Relaxed structures: In6PSb5

In In6PSb5, every In atom was replaced by Al or Ga. Each began in the structure of In6PSb5, and the atoms and the lattice relaxed within its symmetry.

Ga6PSb5 (Pmm2), relaxed in PBEsol:
{"group": "Pmm2", "cell": {"a": 4.245, "b": 12.772, "c": 5.973}, "sites": [["Ga", "1b", 0, 0.5, 0.0093], ["Ga", "1c", 0.5, 0, 0.4599], ["Ga", "2g", 0, 0.1493, 0.0095], ["Ga", "2h", 0.5, 0.3296, 0.5082], ["P", "1a", 0, 0, 0.2481], ["Sb", "1d", 0.5, 0.5, 0.7522], ["Sb", "2g", 0, 0.3256, 0.2495], ["Sb", "2h", 0.5, 0.1574, 0.748]]}

Ga6PSb5 (Pmm2), held on the lattice of In6PSb5, relaxed in r2SCAN:
{"group": "Pmm2", "cell": {"a": 4.557, "b": 13.722, "c": 6.431}, "sites": [["Ga", "1b", 0, 0.5, 0.0057], ["Ga", "1c", 0.5, 0, 0.4678], ["Ga", "2g", 0, 0.1489, 0.0093], ["Ga", "2h", 0.5, 0.3297, 0.5066], ["P", "1a", 0, 0, 0.241], ["Sb", "1d", 0.5, 0.5, 0.7522], ["Sb", "2g", 0, 0.3265, 0.2522], ["Sb", "2h", 0.5, 0.1588, 0.7486]]}

Ga6PSb5 (Pmm2), held on the lattice of In6PSb5, relaxed in PBEsol:
{"group": "Pmm2", "cell": {"a": 4.533, "b": 13.65, "c": 6.387}, "sites": [["Ga", "1b", 0, 0.5, 0.007], ["Ga", "1c", 0.5, 0, 0.4659], ["Ga", "2g", 0, 0.1488, 0.0094], ["Ga", "2h", 0.5, 0.3296, 0.5075], ["P", "1a", 0, 0, 0.2418], ["Sb", "1d", 0.5, 0.5, 0.7518], ["Sb", "2g", 0, 0.3263, 0.2515], ["Sb", "2h", 0.5, 0.1587, 0.7484]]}
